Relaxed structures: IrAg2Zn5

One point defect at a time was put into IrAg2Zn5: Ir vacancy; Zn-on-Ir antisite; Ag-on-Ir antisite. The perfect cell has 32 atoms. Its lattice was held, and the atoms relaxed.

IrAg2Zn5 (C2/m), relaxed in r2SCAN:
{"group": "C2/m", "cell": {"a": 5.631, "b": 5.631, "c": 7.869, "beta": 110.97}, "sites": [["Ag", "4i", 0.2451, 0, 0.4906], ["Ir", "2a", 0, 0, 0], ["Zn", "2b", 0, 0.5, 0], ["Zn", "8j", 0.132, 0.2502, 0.7639]]}

IrAg2Zn5 (C2/m), relaxed in PBEsol:
{"group": "C2/m", "cell": {"a": 5.574, "b": 5.574, "c": 7.874, "beta": 110.73}, "sites": [["Ag", "4i", 0.2451, 0, 0.4904], ["Ir", "2a", 0, 0, 0], ["Zn", "2b", 0, 0.5, 0], ["Zn", "8j", 0.1312, 0.25, 0.7622]]}

A neutral Ir vacancy in IrAg2Zn5 (C2/m), 32-atom cell, relaxed in r2SCAN:
{"group": "C2/m", "cell": {"a": 11.263, "b": 11.263, "c": 7.869, "beta": 110.97}, "sites": [["Ag", "4i", 0.117, 0, 0.4714], ["Ag", "4i", 0.1248, 0.5, 0.495], ["Ag", "8j", 0.127, 0.2493, 0.5077], ["Ir", "2b", 0, 0.5, 0], ["Ir", "4e", 0.25, 0.25, 0], ["Zn", "4g", 0, 0.2596, 0], ["Zn", "4i", 0.2411, 0.5, 0.9966], ["Zn", "8j", 0.0647, 0.3749, 0.7602], ["Zn", "8j", 0.0682, 0.1215, 0.7747], ["Zn", "8j", 0.1784, 0.1237, 0.2255], ["Zn", "8j", 0.1872, 0.3775, 0.24]]}

A neutral Ir vacancy in IrAg2Zn5 (C2/m), 32-atom cell, relaxed in PBEsol:
{"group": "C2/m", "cell": {"a": 11.148, "b": 11.148, "c": 7.874, "beta": 110.73}, "sites": [["Ag", "4i", 0.1177, 0, 0.4739], ["Ag", "4i", 0.1245, 0.5, 0.4942], ["Ag", "8j", 0.1269, 0.2494, 0.5075], ["Ir", "2b", 0, 0.5, 0], ["Ir", "4e", 0.25, 0.25, 0], ["Zn", "4g", 0, 0.2585, 0], ["Zn", "4i", 0.2424, 0.5, 0.9979], ["Zn", "8j", 0.0647, 0.3751, 0.7592], ["Zn", "8j", 0.0673, 0.1219, 0.7715], ["Zn", "8j", 0.1795, 0.1237, 0.2283], ["Zn", "8j", 0.1872, 0.3771, 0.2413]]}

A neutral Zn-on-Ir antisite in IrAg2Zn5 (C2/m), 32-atom cell, relaxed in r2SCAN:
{"group": "C2/m", "cell": {"a": 11.263, "b": 11.263, "c": 7.869, "beta": 110.97}, "sites": [["Ag", "4i", 0.1221, 0, 0.4887], ["Ag", "4i", 0.1233, 0.5, 0.4922], ["Ag", "8j", 0.1252, 0.2497, 0.5018], ["Ir", "2b", 0, 0.5, 0], ["Ir", "4e", 0.25, 0.25, 0], ["Zn", "2a", 0, 0, 0], ["Zn", "4g", 0, 0.2553, 0], ["Zn", "4i", 0.2453, 0.5, 0.9981], ["Zn", "8j", 0.066, 0.3748, 0.7623], ["Zn", "8j", 0.0683, 0.1246, 0.7653], ["Zn", "8j", 0.1857, 0.1266, 0.2374], ["Zn", "8j", 0.1857, 0.3759, 0.2364]]}

A neutral Zn-on-Ir antisite in IrAg2Zn5 (C2/m), 32-atom cell, relaxed in PBEsol:
{"group": "C2/m", "cell": {"a": 11.148, "b": 11.148, "c": 7.874, "beta": 110.73}, "sites": [["Ag", "4i", 0.1219, 0, 0.4883], ["Ag", "4i", 0.1234, 0.5, 0.4923], ["Ag", "8j", 0.1252, 0.2496, 0.5017], ["Ir", "2b", 0, 0.5, 0], ["Ir", "4e", 0.25, 0.25, 0], ["Zn", "2a", 0, 0, 0], ["Zn", "4g", 0, 0.2551, 0], ["Zn", "4i", 0.2454, 0.5, 0.9984], ["Zn", "8j", 0.0656, 0.3748, 0.7607], ["Zn", "8j", 0.0679, 0.1247, 0.7632], ["Zn", "8j", 0.1861, 0.3759, 0.2383], ["Zn", "8j", 0.1861, 0.1266, 0.2389]]}

A neutral Ag-on-Ir antisite in IrAg2Zn5 (C2/m), 32-atom cell, relaxed in r2SCAN:
{"group": "C2/m", "cell": {"a": 11.263, "b": 11.263, "c": 7.869, "beta": 110.97}, "sites": [["Ag", "2a", 0, 0, 0], ["Ag", "4i", 0.1196, 0, 0.4787], ["Ag", "4i", 0.1231, 0.5, 0.4921], ["Ag", "8j", 0.1251, 0.2499, 0.5005], ["Ir", "2b", 0, 0.5, 0], ["Ir", "4e", 0.25, 0.25, 0], ["Zn", "4g", 0, 0.2573, 0], ["Zn", "4i", 0.2431, 0.5, 0.9987], ["Zn", "8j", 0.0655, 0.3753, 0.7615], ["Zn", "8j", 0.0708, 0.1267, 0.7608], ["Zn", "8j", 0.1861, 0.3768, 0.2385], ["Zn", "8j", 0.1889, 0.1288, 0.2394]]}

A neutral Ag-on-Ir antisite in IrAg2Zn5 (C2/m), 32-atom cell, relaxed in PBEsol:
{"group": "C2/m", "cell": {"a": 11.148, "b": 11.148, "c": 7.874, "beta": 110.73}, "sites": [["Ag", "2a", 0, 0, 0], ["Ag", "4i", 0.12, 0, 0.4804], ["Ag", "4i", 0.1231, 0.5, 0.4919], ["Ag", "8j", 0.1252, 0.2499, 0.501], ["Ir", "2b", 0, 0.5, 0], ["Ir", "4e", 0.25, 0.25, 0], ["Zn", "4g", 0, 0.2565, 0], ["Zn", "4i", 0.2437, 0.5, 0.999], ["Zn", "8j", 0.0652, 0.3753, 0.7602], ["Zn", "8j", 0.0699, 0.1266, 0.7594], ["Zn", "8j", 0.1863, 0.3765, 0.2399], ["Zn", "8j", 0.1888, 0.1285, 0.2408]]}
